Relaxed structures: Zr2PtPdCu2In2

One point defect at a time was put into Zr2PtPdCu2In2: In vacancy; Zr-on-Pt antisite. The perfect cell has 32 atoms. Its lattice was held, and the atoms relaxed.

A neutral In vacancy in Zr2PtPdCu2In2 (P-4m2), 32-atom cell, relaxed in r2SCAN:
{"group": "Imm2", "cell": {"a": 9.174, "b": 9.174, "c": 13.065}, "sites": [["Cu", "4c", 0.1368, 0.5, 0.5587], ["Cu", "4c", 0.2443, 0, 0.498], ["Cu", "4d", 0, 0.2468, 0.2522], ["Cu", "4d", 0, 0.3629, 0.6952], ["In", "2a", 0, 0, 0.1247], ["In", "2a", 0, 0, 0.6305], ["In", "2b", 0, 0.5, 0.1257], ["In", "8e", 0.2473, 0.2486, 0.8718], ["Pd", "4c", 0.2484, 0.5, 0.7484], ["Pd", "4c", 0.2486, 0.5, 0.2501], ["Pt", "4d", 0, 0.2482, 0.9985], ["Pt", "4d", 0, 0.2528, 0.502], ["Zr", "2a", 0, 0, 0.3771], ["Zr", "2a", 0, 0, 0.8777], ["Zr", "2b", 0, 0.5, 0.3736], ["Zr", "2b", 0, 0.5, 0.8804], ["Zr", "8e", 0.2455, 0.2537, 0.1224]]}

A neutral In vacancy in Zr2PtPdCu2In2 (P-4m2), 32-atom cell, relaxed in PBEsol:
{"group": "Imm2", "cell": {"a": 9.111, "b": 9.111, "c": 12.978}, "sites": [["Cu", "4c", 0.1384, 0, 0.5574], ["Cu", "4c", 0.2442, 0.5, 0.4979], ["Cu", "4d", 0, 0.1388, 0.6957], ["Cu", "4d", 0, 0.2534, 0.2523], ["In", "2a", 0, 0, 0.1258], ["In", "2b", 0, 0.5, 0.1243], ["In", "2b", 0, 0.5, 0.6311], ["In", "8e", 0.2469, 0.2519, 0.8719], ["Pd", "4c", 0.2482, 0, 0.7483], ["Pd", "4c", 0.2484, 0, 0.25], ["Pt", "4d", 0, 0.2473, 0.502], ["Pt", "4d", 0, 0.2513, 0.9988], ["Zr", "2a", 0, 0, 0.3732], ["Zr", "2a", 0, 0, 0.8801], ["Zr", "2b", 0, 0.5, 0.3767], ["Zr", "2b", 0, 0.5, 0.8775], ["Zr", "8e", 0.2456, 0.2461, 0.1228]]}

A neutral Zr-on-Pt antisite in Zr2PtPdCu2In2 (P-4m2), 32-atom cell, relaxed in r2SCAN:
{"group": "I-4m2", "cell": {"a": 9.174, "c": 13.065}, "sites": [["Cu", "2a", 0, 0, 0], ["Cu", "2b", 0, 0, 0.5], ["Cu", "4f", 0, 0.5, 0.0107], ["Cu", "8h", 0.2391, 0.2609, 0.25], ["In", "8i", 0, 0.2456, 0.1204], ["In", "8i", 0, 0.2547, 0.6243], ["Pd", "8g", 0.2489, 0.2489, 0], ["Pt", "2d", 0, 0.5, 0.75], ["Pt", "4e", 0, 0, 0.2499], ["Zr", "2c", 0, 0.5, 0.25], ["Zr", "8i", 0, 0.2366, 0.3802], ["Zr", "8i", 0, 0.2503, 0.8724]]}

A neutral Zr-on-Pt antisite in Zr2PtPdCu2In2 (P-4m2), 32-atom cell, relaxed in PBEsol:
{"group": "I-4m2", "cell": {"a": 9.111, "c": 12.978}, "sites": [["Cu", "2a", 0, 0, 0], ["Cu", "2b", 0, 0, 0.5], ["Cu", "4f", 0, 0.5, 0.0094], ["Cu", "8h", 0.2404, 0.2596, 0.25], ["In", "8i", 0, 0.2455, 0.1205], ["In", "8i", 0, 0.2543, 0.6242], ["Pd", "8g", 0.2493, 0.2493, 0], ["Pt", "2d", 0, 0.5, 0.75], ["Pt", "4e", 0, 0, 0.2504], ["Zr", "2c", 0, 0.5, 0.25], ["Zr", "8i", 0, 0.2383, 0.3796], ["Zr", "8i", 0, 0.2501, 0.8728]]}
